Crystal record: Pd3CuIn2 (P3m1)

Pd3CuIn2 was built from Au3AgIn2 (P3m1; itself made from Au by substitution) by replacing Ag by Cu, then replacing Au by Pd.

We optimised the atoms and lattice with plane-wave PBEsol in our DFT code, keeping the symmetry. We then ran the hybrid HSE06 (our DFT code) on the result. For comparison we relaxed it with the machine-learned potential SevenNet-0.

Computing times, on virtual CPUs of a shared AMD EPYC server
Method | k-points | One run
PBEsol (our DFT code) | 13×13×3 | 42 s on 1 CPU
HSE06 (our DFT code) | 11×11×3 | 2.1 min on 6 CPUs
HISS (our DFT code) | 11×11×3 | 1.9 min on 6 CPUs
SevenNet-0 | n/a | under 1 s on 1 CPU
One run is the wall time to compute the 6-atom cell from scratch, at fixed geometry with those k-points, plus any analysis of its bands, orbitals and charges, which differs between methods.

A machine-learned potential finds that this structure, once disturbed, distorts and gains at least 210 meV per atom. HSE06 tends to make a metal's bands too wide and its moments too large, so a GGA is often nearer to measurement. The density of states is a broadened average over interpolated bands, and can be 20% or more from the value at the Fermi level itself.

{"space_group": "P3m1 (No. 156)", "abc_angstrom": [3.035, 3.035, 12.33], "angles": [90, 90, 120], "sites": [["Cu", "1b", 0.3333, 0.6667, 0.5881], ["In", "1c", 0.6667, 0.3333, 0.4226], ["In", "1b", 0.3333, 0.6667, 0.9123], ["Pd", "1b", 0.3333, 0.6667, 0.2547], ["Pd", "1c", 0.6667, 0.3333, 0.0798], ["Pd", "1c", 0.6667, 0.3333, 0.7426]]}

Property | Method and value
Formation energy (eV/atom) | PBEsol gives −0.143, SevenNet-0 gives −0.144
Volume per atom (Å³) | PBEsol gives 16.39, SevenNet-0 gives 17.19
Bulk modulus (GPa) | SevenNet-0 gives 94
Density of states at E_F (states/eV per atom) | PBEsol gives 0.42, HSE06 gives 0.33

It has no band gap in PBEsol. It has none in HSE06 or HISS either. With 17×17×4 k-points in place of 13×13×3, PBEsol gives a density of states at E_F of 0.46 states/eV per atom. r2SCAN in the program GPAW has no result, as its cell changes shape by over a third as it relaxes. r2SCAN in the program VASP has no result, as its cell changes shape by over a third as it relaxes.

At 0 K, SevenNet-0 finds it unstable, with imaginary vibration in a supercell of 24 atoms (down to 48i cm⁻¹).